Relaxed structures: Pd4Au3Ag

Biaxial strain was applied to Pd4Au3Ag in the (100) plane. Positive strain is tensile. Indices refer to the conventional cell of the ordered crystal (C2/m). The atoms and the rest of the lattice relaxed, so that the only stress is the imposed one.

Pd4Au3Ag (C2/m), -1.5% biaxial strain in the (100) plane, relaxed in PBE (VASP):
{"group": "C2/m", "cell": {"a": 12.65, "b": 2.811, "c": 9.301, "beta": 127.71}, "sites": [["Ag", "2d", 0, 0.5, 0.5], ["Au", "2a", 0, 0, 0], ["Au", "4i", 0.2475, 0, 0.7483], ["Pd", "4i", 0.1242, 0.5, 0.8747], ["Pd", "4i", 0.126, 0, 0.3747]]}

Pd4Au3Ag (C2/m), +1.5% biaxial strain in the (100) plane, relaxed in PBE (VASP):
{"group": "C2/m", "cell": {"a": 12.325, "b": 2.897, "c": 9.585, "beta": 128.61}, "sites": [["Ag", "2d", 0, 0.5, 0.5], ["Au", "2a", 0, 0, 0], ["Au", "4i", 0.2479, 0, 0.7489], ["Pd", "4i", 0.1243, 0.5, 0.8747], ["Pd", "4i", 0.1262, 0, 0.3746]]}

Pd4Au3Ag (C2/m), +3% biaxial strain in the (100) plane, relaxed in PBE (VASP):
{"group": "C2/m", "cell": {"a": 12.101, "b": 2.94, "c": 9.679, "beta": 128.39}, "sites": [["Ag", "2c", 0, 0, 0.5], ["Au", "2a", 0, 0, 0], ["Au", "4i", 0.0012, 0.5, 0.7492], ["Pd", "4i", 0.2482, 0, 0.3745], ["Pd", "4i", 0.2497, 0.5, 0.1254]]}

Pd4Au3Ag (C2/m), +3% biaxial strain in the (100) plane, other dimensions held, relaxed in PBE (VASP):
{"group": "C2/m", "cell": {"a": 12.645, "b": 2.94, "c": 9.726, "beta": 129.07}, "sites": [["Ag", "2d", 0, 0.5, 0.5], ["Au", "2a", 0, 0, 0], ["Au", "4i", 0.2479, 0, 0.7493], ["Pd", "4i", 0.1242, 0.5, 0.8749], ["Pd", "4i", 0.1267, 0, 0.3742]]}
